Relaxed structures: Ti2FeIr

In Ti2FeIr, one Fe atom in 8 was replaced by Mn, Co or Ru. All runs used one cell of 32 atoms, in which the atoms and the lattice relaxed.

Mn substituting for Fe in Ti2FeIr (P4/mmm), 1 in 8, spin-polarized, relaxed in PBEsol:
{"group": "I4/mmm", "cell": {"a": 8.439, "c": 12.196}, "sites": [["Fe", "2b", 0, 0, 0.5], ["Fe", "4c", 0, 0.5, 0], ["Fe", "8h", 0.2499, 0.2499, 0.5], ["Ir", "4d", 0, 0.5, 0.25], ["Ir", "4e", 0, 0, 0.2499], ["Ir", "8f", 0.25, 0.25, 0.25], ["Mn", "2a", 0, 0, 0], ["Ti", "16n", 0, 0.2497, 0.1167], ["Ti", "16n", 0, 0.2503, 0.3831]]}

Mn substituting for Fe in Ti2FeIr (P4/mmm), 1 in 8, spin-polarized, relaxed in r2SCAN:
{"group": "I4/mmm", "cell": {"a": 8.532, "c": 12.339}, "sites": [["Fe", "2b", 0, 0, 0.5], ["Fe", "4c", 0, 0.5, 0], ["Fe", "8h", 0.2493, 0.2493, 0], ["Ir", "4d", 0, 0.5, 0.25], ["Ir", "4e", 0, 0, 0.2494], ["Ir", "8f", 0.25, 0.25, 0.25], ["Mn", "2a", 0, 0, 0], ["Ti", "16n", 0, 0.2494, 0.1173], ["Ti", "16n", 0, 0.2502, 0.3821]]}

Co substituting for Fe in Ti2FeIr (P4/mmm), 1 in 8, spin-polarized, relaxed in PBEsol:
{"group": "I4/mmm", "cell": {"a": 8.425, "c": 12.259}, "sites": [["Co", "2a", 0, 0, 0], ["Fe", "2b", 0, 0, 0.5], ["Fe", "4c", 0, 0.5, 0], ["Fe", "8h", 0.25, 0.25, 0], ["Ir", "4d", 0, 0.5, 0.25], ["Ir", "4e", 0, 0, 0.2504], ["Ir", "8f", 0.25, 0.25, 0.25], ["Ti", "16n", 0, 0.2499, 0.3834], ["Ti", "16n", 0, 0.2508, 0.1172]]}

Co substituting for Fe in Ti2FeIr (P4/mmm), 1 in 8, spin-polarized, relaxed in r2SCAN:
{"group": "I4/mmm", "cell": {"a": 8.527, "c": 12.385}, "sites": [["Co", "2a", 0, 0, 0], ["Fe", "2b", 0, 0, 0.5], ["Fe", "4c", 0, 0.5, 0], ["Fe", "8h", 0.249, 0.249, 0], ["Ir", "4d", 0, 0.5, 0.25], ["Ir", "4e", 0, 0, 0.2496], ["Ir", "8f", 0.25, 0.25, 0.25], ["Ti", "16n", 0, 0.2498, 0.3825], ["Ti", "16n", 0, 0.2509, 0.1182]]}

Ru substituting for Fe in Ti2FeIr (P4/mmm), 1 in 8, spin-polarized, relaxed in PBEsol:
{"group": "I4/mmm", "cell": {"a": 8.456, "c": 12.251}, "sites": [["Fe", "2b", 0, 0, 0.5], ["Fe", "4c", 0, 0.5, 0], ["Fe", "8h", 0.2497, 0.2497, 0.5], ["Ir", "4d", 0, 0.5, 0.25], ["Ir", "4e", 0, 0, 0.2491], ["Ir", "8f", 0.25, 0.25, 0.25], ["Ru", "2a", 0, 0, 0], ["Ti", "16n", 0, 0.2488, 0.3834], ["Ti", "16n", 0, 0.2539, 0.1181]]}

Ru substituting for Fe in Ti2FeIr (P4/mmm), 1 in 8, spin-polarized, relaxed in r2SCAN:
{"group": "I4/mmm", "cell": {"a": 8.548, "c": 12.395}, "sites": [["Fe", "2b", 0, 0, 0.5], ["Fe", "4c", 0, 0.5, 0], ["Fe", "8h", 0.2498, 0.2498, 0], ["Ir", "4d", 0, 0.5, 0.25], ["Ir", "4e", 0, 0, 0.2489], ["Ir", "8f", 0.25, 0.25, 0.25], ["Ru", "2a", 0, 0, 0], ["Ti", "16n", 0, 0.2489, 0.3823], ["Ti", "16n", 0, 0.2531, 0.1188]]}
